Relaxed structures: AlBO3

In AlBO3, every Al atom was replaced by Sc, Fe or Ga. Each began in the structure of AlBO3, and the atoms and the lattice relaxed within its symmetry.

FeBO3 (R-3c), spin-polarized, not the ground state, relaxed in PBE (Quantum ESPRESSO):
{"group": "R-3c", "cell": {"a": 4.69, "c": 14.715}, "sites": [["B", "6a", 0, 0, 0.25], ["Fe", "6b", 0, 0, 0], ["O", "18e", 0, 0.2953, 0.75]]}

ScBO3 (R-3c), held on the lattice of AlBO3, relaxed in PBE (Quantum ESPRESSO):
{"group": "R-3c", "cell": {"a": 4.508, "c": 13.93}, "sites": [["B", "6a", 0, 0, 0.25], ["O", "18e", 0, 0.2965, 0.25], ["Sc", "6b", 0, 0, 0]]}
